Relaxed structures: PtNiGe2

Films of PtNiGe2 with (100) faces were cut to different thicknesses. Each has the bulk's composition, and bare surfaces. Indices refer to the conventional cell of the ordered crystal (Pmn21). The in-plane lattice was held at the bulk's, and all atoms relaxed.

The (100) surface of PtNiGe2 (Pmn21), 3.7 Å film, relaxed in PBE (GPAW):
8
Lattice="5.5806 0 0 0 6.0597 0 0 0 14.8252" pbc="T T F"
Ge 5.58 0 6.01
Ge 2.79 3.03 6.01
Ni 1.395 1.515 7.413
Pt 4.185 1.515 7.413
Pt 1.395 4.545 7.412
Ni 4.185 4.544 7.413
Ge 2.791 0 8.816
Ge 0.001 3.03 8.816

The (100) surface of PtNiGe2 (Pmn21), 5.5 Å film, relaxed in PBE (GPAW):
12
Lattice="5.5806 0 0 0 6.0597 0 0 0 16.6505" pbc="T T F"
Ge 5.147 0.334 6.526
Ge 2.443 2.578 6.566
Pt 1.491 4.895 6.574
Ni 4.213 4.225 6.918
Ni 1.344 1.248 8.325
Pt 4.186 1.865 8.325
Ge 0.425 3.519 8.325
Ge 3.048 5.665 8.325
Ni 4.213 4.225 9.732
Ge 5.147 0.334 10.124
Ge 2.443 2.578 10.084
Pt 1.491 4.895 10.076
